Relaxed structures: Ge6Si5C

In Ge6Si5C, one Ge atom in 12 (site 2 of 6) was replaced by P, As or Bi. All runs used one cell of 24 atoms, in which the atoms and the lattice relaxed.

Ge6Si5C (Pm), relaxed in HSE06:
{"group": "Pm", "cell": {"a": 6.611, "b": 3.816, "c": 9.344, "beta": 90.21}, "sites": [["C", "1b", 0.3451, 0.5, 0.8316], ["Ge", "1a", 0.1774, 0, 0.1581], ["Ge", "1a", 0.2, 0, 0.899], ["Ge", "1a", 0.5009, 0, 0.5103], ["Ge", "1a", 0.8241, 0, 0.8332], ["Ge", "1b", 0.3355, 0.5, 0.6142], ["Ge", "1b", 0.9958, 0.5, 0.2437], ["Si", "1a", 0.5015, 0, 0.2566], ["Si", "1a", 0.8391, 0, 0.5812], ["Si", "1b", 0.0054, 0.5, 0.5039], ["Si", "1b", 0.6226, 0.5, 0.9066], ["Si", "1b", 0.6525, 0.5, 0.1615]]}

P substituting for Ge (site 2 of 6) in Ge6Si5C (Pm), 1 in 12, relaxed in r2SCAN:
24
Lattice="-6.5949 -3.8349 0.0188 6.5949 -3.8349 -0.0188 -0.0265 3.8349 9.2292" pbc="T T T"
Si 2.489 -3.833 0.843
Si -4.106 -3.836 0.862
Ge -1.371 -5.752 1.037
Ge -1.36 -1.917 0.989
Ge 1.166 -5.752 1.466
C 4.296 -3.902 1.546
Ge 1.151 -1.917 1.487
C -2.299 -3.767 1.565
Ge -2.206 -3.844 3.569
Ge -2.206 0.009 3.569
Si 1.047 -1.917 3.83
Si -5.507 -1.917 3.852
P -3.315 -1.917 4.515
Ge 3.262 -1.917 4.51
Si -0.014 -3.825 4.595
Si -0.014 -0.01 4.595
Si -3.325 -1.917 6.824
Si 3.28 -1.917 6.856
Ge -0.006 -3.836 7.007
Ge -0.006 0.001 7.007
Si -4.324 -0.001 7.718
Si 2.271 0.001 7.699
Ge -1.195 -1.917 7.81
Ge -1.188 1.917 7.809

P substituting for Ge (site 2 of 6) in Ge6Si5C (Pm), 1 in 12, relaxed in PBEsol:
24
Lattice="-6.5848 -3.8248 0.0172 6.5848 -3.8248 -0.0172 -0.0244 3.8248 9.2113" pbc="T T T"
Si 2.499 -3.819 0.843
Si -4.086 -3.831 0.86
Ge -1.384 -5.737 1.048
Ge -1.369 -1.912 0.994
Ge 1.162 -5.737 1.443
C 4.298 -3.886 1.546
Ge 1.144 -1.912 1.469
C -2.287 -3.763 1.564
Ge -2.199 -3.836 3.563
Ge -2.199 0.011 3.563
Si -5.499 -1.912 3.833
Si 1.034 -1.912 3.815
P -3.307 -1.912 4.493
Ge 3.247 -1.912 4.496
Si -0.013 -3.818 4.594
Si -0.013 -0.007 4.594
Si -3.319 -1.912 6.795
Si 3.273 -1.912 6.839
Ge 0 -3.825 7.005
Ge 0 0.001 7.005
Si -4.308 -0.003 7.705
Si 2.277 0.003 7.688
Ge -1.199 -1.912 7.804
Ge -1.19 1.912 7.799

P substituting for Ge (site 2 of 6) in Ge6Si5C (Pm), 1 in 12, relaxed in HSE06:
24
Lattice="-6.5889 -3.8336 0.0179 6.5889 -3.8336 -0.0179 -0.0253 3.8336 9.2278" pbc="T T T"
Si 2.494 -3.83 0.844
Si -4.095 -3.837 0.861
Ge -1.382 -5.75 1.045
Ge -1.369 -1.917 0.993
Ge 1.164 -5.75 1.462
C 4.298 -3.898 1.547
Ge 1.147 -1.917 1.484
C -2.291 -3.769 1.565
Ge -2.205 -3.842 3.564
Ge -2.205 0.009 3.564
Si -5.501 -1.917 3.848
Si 1.041 -1.917 3.829
P -3.309 -1.917 4.508
Ge 3.256 -1.917 4.508
Si -0.014 -3.825 4.596
Si -0.014 -0.009 4.596
Si -3.321 -1.917 6.814
Si 3.276 -1.917 6.855
Ge -0.003 -3.834 7.009
Ge -0.003 0.001 7.009
Si -4.314 -0.002 7.717
Si 2.274 0.002 7.699
Ge -1.195 -1.917 7.814
Ge -1.187 1.917 7.81

As substituting for Ge (site 2 of 6) in Ge6Si5C (Pm), 1 in 12, relaxed in r2SCAN:
24
Lattice="-6.6168 -3.846 0.0217 6.6168 -3.846 -0.0217 -0.0307 3.846 9.278" pbc="T T T"
Si -4.122 -3.845 0.875
Si 2.495 -3.847 0.854
Ge -1.363 -5.769 1.021
Ge -1.362 -1.923 0.99
Ge 1.168 -5.769 1.484
C 4.316 -3.89 1.536
Ge 1.156 -1.923 1.494
C -2.301 -3.802 1.558
Ge -2.191 -3.9 3.562
Ge -2.191 0.054 3.562
Si 1.049 -1.923 3.844
Si -5.581 -1.923 3.864
Ge 3.268 -1.923 4.535
Si -0.02 -3.834 4.614
As -3.316 -1.923 4.551
Si -0.02 -0.012 4.614
Si -3.345 -1.923 6.944
Si 3.288 -1.923 6.894
Ge -0.013 -3.849 7.035
Ge -0.013 0.003 7.035
Si -4.352 0.012 7.778
Si 2.264 -0.012 7.757
Ge -1.195 1.923 7.849
Ge -1.189 -1.923 7.853

As substituting for Ge (site 2 of 6) in Ge6Si5C (Pm), 1 in 12, relaxed in PBEsol:
24
Lattice="-6.608 -3.8357 0.0202 6.608 -3.8357 -0.0202 -0.0287 3.8357 9.2621" pbc="T T T"
Si -4.103 -3.838 0.875
Si 2.505 -3.834 0.854
Ge -1.374 -5.753 1.03
Ge -1.372 -1.918 0.996
Ge 1.164 -5.753 1.465
C 4.319 -3.874 1.535
Ge 1.149 -1.918 1.475
C -2.289 -3.797 1.555
Ge -2.184 -3.894 3.554
Ge -2.184 0.059 3.554
Si -5.576 -1.918 3.848
Si 1.038 -1.918 3.828
As -3.31 -1.918 4.532
Ge 3.254 -1.918 4.523
Si -0.019 -3.825 4.614
Si -0.019 -0.011 4.614
Si -3.34 -1.918 6.922
Si 3.283 -1.918 6.877
Ge -0.008 -3.838 7.034
Ge -0.008 0.003 7.034
Si 2.269 -0.011 7.748
Ge -1.192 -1.918 7.847
Si -4.339 0.011 7.768
Ge -1.197 1.918 7.842

As substituting for Ge (site 2 of 6) in Ge6Si5C (Pm), 1 in 12, relaxed in HSE06:
24
Lattice="-6.6114 -3.8445 0.0211 6.6114 -3.8445 -0.0211 -0.0298 3.8445 9.277" pbc="T T T"
Si -4.112 -3.844 0.875
Si 2.499 -3.845 0.854
Ge -1.374 -5.767 1.029
Ge -1.371 -1.922 0.994
Ge 1.165 -5.767 1.48
C 4.319 -3.888 1.536
Ge 1.152 -1.922 1.491
C -2.292 -3.801 1.557
Ge -2.19 -3.898 3.556
Ge -2.19 0.054 3.556
Si 1.043 -1.922 3.842
Si -5.576 -1.922 3.862
As -3.312 -1.922 4.545
Ge 3.262 -1.922 4.533
Si -0.021 -3.833 4.615
Si -0.021 -0.012 4.615
Si -3.341 -1.922 6.936
Si 3.285 -1.922 6.893
Ge -0.01 -3.847 7.037
Ge -0.01 0.002 7.037
Si -4.343 0.011 7.779
Si 2.268 -0.011 7.757
Ge -1.189 -1.922 7.857
Ge -1.194 1.922 7.851

Bi substituting for Ge (site 2 of 6) in Ge6Si5C (Pm), 1 in 12, relaxed in r2SCAN:
24
Lattice="-6.6709 -3.8808 0.0301 6.6709 -3.8808 -0.0301 -0.0427 3.8808 9.4151" pbc="T T T"
Si -4.165 -3.873 0.912
Si 2.505 -3.889 0.882
Ge -1.339 -5.821 0.983
Ge -1.368 -1.94 0.987
Ge 1.176 -5.821 1.548
C -2.307 -3.902 1.533
C 4.364 -3.859 1.503
Ge 1.166 -1.94 1.512
Ge -2.157 -4.048 3.537
Ge -2.157 0.167 3.537
Si -5.742 -1.94 3.918
Si 1.051 -1.94 3.881
Ge 3.285 -1.94 4.596
Si -0.037 -3.867 4.661
Bi -3.297 -1.94 4.68
Si -0.037 -0.014 4.661
Si 3.306 -1.94 6.993
Ge -0.037 -3.886 7.111
Ge -0.037 0.006 7.111
Si -3.404 -1.94 7.287
Si -4.43 0.048 7.945
Si 2.241 -0.048 7.915
Ge -1.177 -1.94 7.975
Ge -1.213 1.94 7.957

Bi substituting for Ge (site 2 of 6) in Ge6Si5C (Pm), 1 in 12, relaxed in PBEsol:
24
Lattice="-6.6577 -3.8678 0.0291 6.6577 -3.8678 -0.0291 -0.0412 3.8678 9.4014" pbc="T T T"
Si -4.146 -3.855 0.91
Si 2.512 -3.88 0.881
Ge -1.343 -5.802 0.994
Ge -1.38 -1.934 0.992
Ge 1.173 -5.802 1.544
C -2.295 -3.881 1.526
C 4.363 -3.855 1.497
Ge 1.16 -1.934 1.488
Ge -2.146 -4.042 3.523
Ge -2.146 0.174 3.523
Si -5.724 -1.934 3.917
Si 1.039 -1.934 3.861
Ge 3.268 -1.934 4.582
Si -0.036 -3.852 4.659
Bi -3.275 -1.934 4.681
Si -0.036 -0.016 4.659
Si 3.3 -1.934 6.972
Ge -0.037 -3.873 7.105
Ge -0.037 0.005 7.105
Si -3.404 -1.934 7.286
Si 2.236 -0.056 7.907
Si -4.422 0.056 7.936
Ge -1.177 -1.934 7.973
Ge -1.216 1.934 7.952

Bi substituting for Ge (site 2 of 6) in Ge6Si5C (Pm), 1 in 12, relaxed in HSE06:
24
Lattice="-6.6642 -3.878 0.0291 6.6642 -3.878 -0.0291 -0.0412 3.878 9.4092" pbc="T T T"
Si -4.155 -3.869 0.911
Si 2.51 -3.887 0.882
Ge -1.348 -5.817 0.991
Ge -1.378 -1.939 0.992
Ge 1.173 -5.817 1.545
C -2.298 -3.892 1.532
C 4.366 -3.864 1.503
Ge 1.163 -1.939 1.508
Ge -2.156 -4.044 3.531
Ge -2.156 0.166 3.531
Si -5.733 -1.939 3.916
Si 1.046 -1.939 3.877
Ge 3.279 -1.939 4.592
Si -0.037 -3.864 4.66
Bi -3.293 -1.939 4.672
Si -0.037 -0.014 4.66
Si 3.302 -1.939 6.988
Ge -0.034 -3.883 7.109
Ge -0.034 0.005 7.109
Si -3.399 -1.939 7.269
Si -4.42 0.047 7.939
Si 2.244 -0.047 7.91
Ge -1.177 -1.939 7.974
Ge -1.212 1.939 7.955
